Computed properties of Ru8Sn (I4/mmm)

This crystal was modelled from Fe8Sn (I4/mmm) by replacing Fe by Ru.

Structure relaxed by PBEsol in the program VASP. Relaxed separately: the machine-learned potential PET-OMat-S.

Computing times, on virtual CPUs of a shared Intel Xeon server
Method | k-points | One run
PBEsol (VASP) | 9×9×9 | 1.9 min on 8 CPUs
r2SCAN (VASP) | 9×9×9 | 3.2 min on 12 CPUs
PET-OMat-S | n/a | under 1 s on 1 CPU
One run is the wall time to compute the 9-atom cell from scratch, at fixed geometry with those k-points, plus any analysis of its bands, orbitals and charges, which differs between methods.

The density of states is a broadened average over interpolated bands, and can be 20% or more from the value at the Fermi level itself.

Property | PBEsol | PET-OMat-S
Formation energy (eV/atom) | 0.072 | 0.093
Volume per atom (Å³) | 14.08 | 14.56
Bulk modulus (GPa) | n/a | 248
Density of states at E_F (states/eV per atom) | 0.85 | n/a

It has no band gap in PBEsol, and the states at the Fermi level are mainly Ru d.

At 0 K, PET-OMat-S finds no imaginary vibration in a supercell of 72 atoms. In PBEsol it is unstable against its elements.

The crystal is tetragonal (I4/mmm). Its primitive cell in POSCAR format:
Ru8Sn
1.0
-4.0696 4.0696 1.9126
4.0696 -4.0696 1.9126
4.0696 4.0696 -1.9126
Ru Sn
8 1
Direct
0.3228 0.3228 0.6457
0.6772 0.6772 0.3543
0.3228 0.6772 0
0.6772 0.3228 0
0 0.3436 0.3436
0 0.6564 0.6564
0.3436 0 0.3436
0.6564 0 0.6564
0 0 0